Relaxed structures: GdPdBi

The outermost plane of Gd on both faces of a (110) film of GdPdBi was replaced by Y, La or Ce. The film has 15 atoms in its cell. They relaxed, at the in-plane lattice that an earlier step gave it.

A (110) film of GdPdBi, about 12 Å thick, spin-polarized, relaxed in PBEsol:
15
Lattice="6.6646 0 0 0 4.7126 0 0 0 22.4261" pbc="T T F"
Bi 0.044 2.356 6.348
Gd 3.358 2.356 6.564
Pd 5.016 0 6.67
Gd 6.633 0 8.831
Pd 1.678 2.356 8.83
Bi 3.285 0 8.866
Pd 4.968 0 11.213
Gd 3.326 2.356 11.213
Bi 6.662 2.356 11.213
Bi 3.285 0 13.56
Gd 6.633 0 13.595
Pd 1.678 2.356 13.596
Pd 5.016 0 15.756
Gd 3.358 2.356 15.862
Bi 0.044 2.356 16.078

A (110) film of GdPdBi, about 12 Å thick, spin-polarized, relaxed in r2SCAN:
15
Lattice="6.6646 0 0 0 4.7126 0 0 0 22.4261" pbc="T T F"
Bi 0.057 2.356 6.244
Gd 3.35 2.356 6.503
Pd 5.006 0 6.595
Bi 3.292 0 8.829
Gd 6.627 0 8.783
Pd 1.68 2.356 8.793
Pd 4.972 0 11.213
Bi 0.004 2.356 11.213
Gd 3.319 2.356 11.213
Bi 3.292 0 13.597
Gd 6.627 0 13.643
Pd 1.68 2.356 13.633
Pd 5.006 0 15.831
Gd 3.35 2.356 15.923
Bi 0.057 2.356 16.182

A (110) film of GdPdBi, about 12 Å thick, with Y for the outermost Gd, spin-polarized, relaxed in PBEsol:
15
Lattice="6.6646 0 0 0 4.7126 0 0 0 22.7314" pbc="T T F"
Bi 0.054 2.356 6.492
Pd 5.008 0 6.82
Y 3.379 2.356 6.774
Bi 3.277 0 9.02
Gd 6.625 0 8.977
Pd 1.672 2.356 8.991
Pd 4.965 0 11.366
Gd 3.326 2.356 11.366
Bi 6.659 2.356 11.366
Bi 3.277 0 13.711
Pd 1.672 2.356 13.74
Gd 6.625 0 13.754
Pd 5.008 0 15.912
Y 3.379 2.356 15.958
Bi 0.054 2.356 16.239

A (110) film of GdPdBi, about 12 Å thick, with Y for the outermost Gd, spin-polarized, relaxed in r2SCAN:
15
Lattice="6.6646 0 0 0 4.7126 0 0 0 22.7314" pbc="T T F"
Bi 0.068 2.356 6.395
Pd 5.005 0 6.744
Y 3.369 2.356 6.702
Gd 6.619 0 8.931
Bi 3.285 0 8.979
Pd 1.672 2.356 8.957
Pd 4.966 0 11.366
Gd 3.318 2.356 11.366
Bi 6.664 2.356 11.366
Bi 3.285 0 13.753
Gd 6.619 0 13.801
Pd 1.672 2.356 13.775
Pd 5.005 0 15.987
Y 3.369 2.356 16.029
Bi 0.068 2.356 16.337

A (110) film of GdPdBi, about 12 Å thick, with La for the outermost Gd, spin-polarized, relaxed in PBEsol:
15
Lattice="6.6646 0 0 0 4.7126 0 0 0 22.7314" pbc="T T F"
Bi 0.02 2.356 6.513
La 3.323 2.356 6.577
Pd 5.02 0 6.818
Bi 3.294 0 9.028
Gd 6.647 0 8.991
Pd 1.69 2.356 8.974
Pd 4.982 0 11.366
Bi 0.011 2.356 11.366
Gd 3.335 2.356 11.366
Bi 3.294 0 13.703
Gd 6.647 0 13.741
Pd 1.69 2.356 13.757
Pd 5.02 0 15.913
Bi 0.02 2.356 16.219
La 3.323 2.356 16.154

A (110) film of GdPdBi, about 12 Å thick, with La for the outermost Gd, spin-polarized, relaxed in r2SCAN:
15
Lattice="6.6646 0 0 0 4.7126 0 0 0 22.7314" pbc="T T F"
Bi 0.033 2.356 6.405
La 3.322 2.356 6.5
Pd 5.023 0 6.745
Gd 6.639 0 8.946
Pd 1.685 2.356 8.941
Bi 3.299 0 8.988
Pd 4.981 0 11.366
Bi 0.012 2.356 11.366
Gd 3.323 2.356 11.366
Bi 3.299 0 13.743
Gd 6.639 0 13.785
Pd 1.685 2.356 13.791
Pd 5.023 0 15.986
La 3.322 2.356 16.232
Bi 0.033 2.356 16.327

A (110) film of GdPdBi, about 12 Å thick, with Ce for the outermost Gd, spin-polarized, relaxed in PBEsol:
15
Lattice="6.6646 0 0 0 4.7126 0 0 0 22.7314" pbc="T T F"
Bi 0.013 2.356 6.533
Ce 3.331 2.356 6.627
Pd 4.985 0 6.81
Bi 3.301 0 9.033
Gd 6.653 0 8.987
Pd 1.7 2.356 8.964
Pd 4.992 0 11.366
Bi 0.017 2.356 11.366
Gd 3.343 2.356 11.366
Bi 3.301 0 13.699
Gd 6.653 0 13.745
Pd 1.7 2.356 13.767
Pd 4.985 0 15.921
Ce 3.331 2.356 16.104
Bi 0.013 2.356 16.199
